Relaxed structures: InGa2AlAs4

In InGa2AlAs4, one Al atom in 4 was replaced by Si, Ge or Pb. All runs used one cell of 32 atoms, in which the atoms and the lattice relaxed.

InGa2AlAs4 (Pm), relaxed in PBEsol (GPAW):
{"group": "Pm", "cell": {"a": 7.076, "b": 4.089, "c": 7.086, "beta": 109.29}, "sites": [["Al", "1a", 0.0009, 0, 0.0004], ["As", "1a", 0.1247, 0, 0.3744], ["As", "1a", 0.6356, 0, 0.8656], ["As", "1b", 0.1104, 0.5, 0.8712], ["As", "1b", 0.6293, 0.5, 0.3878], ["Ga", "1a", 0.4997, 0, 0.4999], ["Ga", "1b", 0.0004, 0.5, 0.5008], ["In", "1b", 0.499, 0.5, 0.0001]]}

InGa2AlAs4 (Pm), relaxed in LDA (CP2K):
{"group": "Pm", "cell": {"a": 7.008, "b": 4.05, "c": 7.022, "beta": 109.29}, "sites": [["Al", "1a", 0.001, 0, 0.0004], ["As", "1a", 0.1251, 0, 0.3748], ["As", "1a", 0.6362, 0, 0.8646], ["As", "1b", 0.109, 0.5, 0.8704], ["As", "1b", 0.6296, 0.5, 0.3889], ["Ga", "1a", 0.5001, 0, 0.5001], ["Ga", "1b", 0.0004, 0.5, 0.5007], ["In", "1b", 0.4986, 0.5, 0.0001]]}

Si substituting for Al in InGa2AlAs4 (Pm), 1 in 4, relaxed in r2SCAN (VASP):
32
Lattice="4.7082 0 6.7058 2.3652 -8.1921 -6.7106 2.3652 8.1921 -6.7106" pbc="T T T"
In 3.565 -2.02 -10.072
In 3.565 2.02 -10.072
Ga 7.031 0 -10.04
Al 2.392 -4.078 -6.722
Ga 5.894 -2.016 -6.727
Ga 5.894 2.016 -6.727
Al 2.392 4.078 -6.722
As 4.74 -4.073 -5.869
As 4.713 0 -5.863
As 4.74 4.073 -5.869
Ga 4.71 -4.084 -3.368
Ga 4.706 0 -3.361
Ga 4.71 4.084 -3.368
In 1.191 -2.069 -3.342
In 1.191 2.069 -3.342
As 3.64 -6.129 -2.481
As 6.98 -4.072 -2.455
As 3.636 -2.045 -2.484
As 3.636 2.045 -2.484
As 6.98 4.072 -2.455
As 3.64 6.129 -2.481
As 6.968 0 -2.431
Ga 3.509 -2.07 -0.021
Si 0.016 0 -0.02
Al 7.061 0 0.011
Ga 3.509 2.07 -0.021
As 5.943 -6.195 0.708
As 5.943 6.195 0.708
As 5.875 -2.049 0.752
As 2.322 0 0.832
As 5.875 2.049 0.752
As 4.613 0 4.307

Si substituting for Al in InGa2AlAs4 (Pm), 1 in 4, relaxed in PBEsol (GPAW):
32
Lattice="4.707 0 6.7149 2.3585 -8.2017 -6.7153 2.3585 8.2017 -6.7153" pbc="T T T"
In 3.554 -2.02 -10.086
In 3.554 2.02 -10.086
Ga 7.014 0 -10.049
Al 2.388 -4.078 -6.725
Ga 5.886 -2.018 -6.731
Ga 5.886 2.018 -6.731
Al 2.388 4.078 -6.725
As 4.734 -4.074 -5.87
As 4.706 0 -5.865
As 4.734 4.074 -5.87
Ga 4.702 -4.086 -3.369
Ga 4.697 0 -3.363
Ga 4.702 4.086 -3.369
In 1.185 -2.071 -3.344
In 1.185 2.071 -3.344
As 3.626 -6.134 -2.484
As 6.981 -4.073 -2.456
As 3.622 -2.046 -2.484
As 3.622 2.046 -2.484
As 6.981 4.073 -2.456
As 3.626 6.134 -2.484
As 6.969 0 -2.431
Ga 3.499 -2.072 -0.017
Si 0.017 0 -0.019
Al 7.055 0 0.019
Ga 3.499 2.072 -0.017
As 5.942 -6.2 0.715
As 5.942 6.2 0.715
As 5.867 -2.049 0.764
As 2.317 0 0.834
As 5.867 2.049 0.764
As 4.618 0 4.309

Si substituting for Al in InGa2AlAs4 (Pm), 1 in 4, relaxed in LDA (CP2K):
32
Lattice="4.6698 0 6.6511 2.3364 -8.1233 -6.6491 2.3364 8.1233 -6.6491" pbc="T T T"
In 3.523 -2.001 -9.984
In 3.523 2.001 -9.984
Ga 6.951 0 -9.949
Al 2.366 -4.041 -6.658
Ga 5.833 -1.999 -6.662
Ga 5.833 1.999 -6.662
Al 2.366 4.041 -6.658
As 4.693 -4.037 -5.81
As 4.666 0 -5.805
As 4.693 4.037 -5.81
Ga 4.661 -4.048 -3.335
In 1.177 -2.052 -3.311
Ga 4.656 0 -3.329
In 1.177 2.052 -3.311
Ga 4.661 4.048 -3.335
As 3.603 -6.076 -2.455
As 3.599 -2.027 -2.457
As 3.599 2.027 -2.457
As 3.603 6.076 -2.455
As 6.911 -4.035 -2.427
As 6.899 0 -2.402
As 6.911 4.035 -2.427
Ga 3.472 -2.051 -0.015
Si 0.017 0 -0.02
Al 6.996 0 0.022
Ga 3.472 2.051 -0.015
As 5.885 -6.137 0.707
As 5.885 6.137 0.707
As 5.816 -2.031 0.751
As 2.306 0 0.829
As 5.816 2.031 0.751
As 4.571 0 4.264

Ge substituting for Al in InGa2AlAs4 (Pm), 1 in 4, relaxed in r2SCAN (VASP):
32
Lattice="4.7738 0 6.7336 2.3496 -8.1661 -6.704 2.3496 8.1661 -6.704" pbc="T T T"
In 3.533 -2.027 -10.064
In 3.533 2.027 -10.064
Ga 7.049 0 -10.015
Al 2.375 -4.088 -6.722
Ga 5.891 -2.032 -6.692
Al 2.351 0 -6.702
Ga 5.891 2.032 -6.692
Al 2.375 4.088 -6.722
As 4.722 -4.088 -5.844
As 4.706 0 -5.843
As 4.722 4.088 -5.844
In 1.194 -2.059 -3.363
In 1.194 2.059 -3.363
Ga 4.73 -4.077 -3.334
Ga 4.729 0 -3.331
Ga 4.73 4.077 -3.334
As 3.629 -6.116 -2.463
As 3.635 -2.038 -2.454
As 3.635 2.038 -2.454
As 3.629 6.116 -2.463
As 7.008 -4.077 -2.426
As 7 0 -2.41
As 7.008 4.077 -2.426
Ga 3.587 -2.052 0.03
Ge 0.043 0 -0.049
Ga 3.587 2.052 0.03
As 5.928 -6.127 0.752
As 5.96 -2.055 0.763
As 5.96 2.055 0.763
As 5.928 6.127 0.752
As 2.426 0 0.908
As 4.635 0 4.226

Ge substituting for Al in InGa2AlAs4 (Pm), 1 in 4, relaxed in PBEsol (GPAW):
32
Lattice="4.7763 0 6.7395 2.3446 -8.1733 -6.7055 2.3446 8.1733 -6.7055" pbc="T T T"
In 3.527 -2.028 -10.066
In 3.527 2.028 -10.066
Ga 7.035 0 -10.019
Al 2.374 -4.088 -6.72
Ga 5.887 -2.032 -6.689
Al 2.347 0 -6.7
Ga 5.887 2.032 -6.689
Al 2.374 4.088 -6.72
As 4.718 -4.088 -5.843
As 4.7 0 -5.843
As 4.718 4.088 -5.843
In 1.19 -2.061 -3.362
In 1.19 2.061 -3.362
Ga 4.726 -4.08 -3.335
Ga 4.724 0 -3.332
Ga 4.726 4.08 -3.335
As 3.619 -6.119 -2.463
As 3.624 -2.04 -2.457
As 3.624 2.04 -2.457
As 3.619 6.119 -2.463
As 7.013 -4.079 -2.426
As 7.005 0 -2.409
As 7.013 4.079 -2.426
Ga 3.58 -2.056 0.028
Ge 0.044 0 -0.046
Ga 3.58 2.056 0.028
As 5.933 -6.134 0.763
As 5.955 -2.056 0.775
As 5.955 2.056 0.775
As 5.933 6.134 0.763
As 2.412 0 0.898
As 4.646 0 4.231

Ge substituting for Al in InGa2AlAs4 (Pm), 1 in 4, relaxed in LDA (CP2K):
32
Lattice="4.7349 0 6.6764 2.3216 -8.0946 -6.6408 2.3216 8.0946 -6.6408" pbc="T T T"
In 3.496 -2.006 -9.971
In 3.496 2.006 -9.971
Ga 6.968 0 -9.923
Al 2.351 -4.049 -6.655
Al 2.351 4.049 -6.655
Ga 5.832 -2.012 -6.625
Al 2.323 0 -6.633
Ga 5.832 2.012 -6.625
As 4.676 -4.048 -5.786
As 4.658 0 -5.785
As 4.676 4.048 -5.786
Ga 4.683 -4.04 -3.302
In 1.181 -2.042 -3.327
Ga 4.681 0 -3.299
In 1.181 2.042 -3.327
Ga 4.683 4.04 -3.302
As 3.594 -6.061 -2.437
As 6.94 -4.037 -2.398
As 3.6 -2.02 -2.429
As 6.931 0 -2.379
As 3.6 2.02 -2.429
As 6.94 4.037 -2.398
As 3.594 6.061 -2.437
Ga 3.547 -2.035 0.03
Ge 0.04 0 -0.05
Ga 3.547 2.035 0.03
As 5.877 -6.076 0.749
As 5.877 6.076 0.749
As 5.898 -2.037 0.765
As 5.898 2.037 0.765
As 2.392 0 0.891
As 4.595 0 4.195

Pb substituting for Al in InGa2AlAs4 (Pm), 1 in 4, relaxed in r2SCAN (VASP):
32
Lattice="4.7776 0 6.7529 2.3792 -8.2476 -6.7429 2.3792 8.2476 -6.7429" pbc="T T T"
Ga 7.082 0 -10.066
Al 2.386 -4.137 -6.752
Al 2.395 0 -6.757
Al 2.386 4.137 -6.752
Ga 5.882 -2.089 -6.731
Ga 5.882 2.089 -6.731
As 4.744 -4.166 -5.885
As 4.753 0 -5.889
As 4.744 4.166 -5.885
Ga 4.754 -4.129 -3.359
In 1.228 -2.105 -3.436
Ga 4.756 0 -3.363
In 1.228 2.105 -3.436
Ga 4.754 4.129 -3.359
In 8.313 -2.085 -3.321
In 8.313 2.085 -3.321
As 3.635 -6.175 -2.48
As 3.668 -2.06 -2.48
As 7.041 0 -2.451
As 3.668 2.06 -2.48
As 3.635 6.175 -2.48
As 7.035 -4.164 -2.438
As 7.035 4.164 -2.438
Ga 3.664 -2.093 0.018
Pb 0.08 0 -0.036
Ga 3.664 2.093 0.018
As 6.044 -2.078 0.711
As 6.044 2.078 0.711
As 5.831 -6.028 0.82
As 5.831 6.028 0.82
As 2.679 0 0.973
As 4.662 0 4.013

Pb substituting for Al in InGa2AlAs4 (Pm), 1 in 4, relaxed in PBEsol (GPAW):
32
Lattice="4.7744 0 6.7563 2.3746 -8.2503 -6.7441 2.3746 8.2503 -6.7441" pbc="T T T"
Ga 7.054 0 -10.065
Al 2.391 -4.142 -6.752
Al 2.393 0 -6.753
Al 2.391 4.142 -6.752
Ga 5.874 -2.085 -6.73
Ga 5.874 2.085 -6.73
As 4.744 -4.164 -5.883
As 4.747 0 -5.886
As 4.744 4.164 -5.883
Ga 4.744 -4.126 -3.361
In 1.225 -2.107 -3.438
Ga 4.746 0 -3.364
In 1.225 2.107 -3.438
Ga 4.744 4.126 -3.361
In 8.303 -2.082 -3.318
In 8.303 2.082 -3.318
As 3.622 -6.171 -2.478
As 3.654 -2.06 -2.48
As 3.654 2.06 -2.48
As 3.622 6.171 -2.478
As 7.035 -4.163 -2.442
As 7.039 0 -2.45
As 7.035 4.163 -2.442
Ga 3.654 -2.095 0.019
Pb 0.082 0 -0.05
Ga 3.654 2.095 0.019
As 6.037 -2.082 0.718
As 6.037 2.082 0.718
As 5.84 -6.048 0.826
As 5.84 6.048 0.826
As 2.657 0 0.969
As 4.663 0 4.01

Pb substituting for Al in InGa2AlAs4 (Pm), 1 in 4, relaxed in LDA (CP2K):
32
Lattice="4.7326 0 6.6933 2.3484 -8.168 -6.6775 2.3484 8.168 -6.6775" pbc="T T T"
Ga 6.986 0 -9.97
Al 2.367 -4.096 -6.686
Ga 5.82 -2.06 -6.665
Al 2.364 0 -6.682
Ga 5.82 2.06 -6.665
Al 2.367 4.096 -6.686
As 4.701 -4.117 -5.823
As 4.701 0 -5.825
As 4.701 4.117 -5.823
In 1.212 -2.084 -3.395
In 1.212 2.084 -3.395
Ga 4.698 -4.084 -3.327
In 8.23 -2.057 -3.286
Ga 4.7 0 -3.328
In 8.23 2.057 -3.286
Ga 4.698 4.084 -3.327
As 3.599 -6.111 -2.452
As 3.627 -2.039 -2.451
As 3.627 2.039 -2.451
As 3.599 6.111 -2.452
As 6.96 -4.115 -2.413
As 6.962 0 -2.417
As 6.96 4.115 -2.413
Ga 3.612 -2.071 0.021
Pb 0.069 0 -0.048
Ga 3.612 2.071 0.021
As 5.97 -2.06 0.714
As 5.97 2.06 0.714
As 5.791 -5.998 0.806
As 5.791 5.998 0.806
As 2.607 0 0.951
As 4.61 0 4
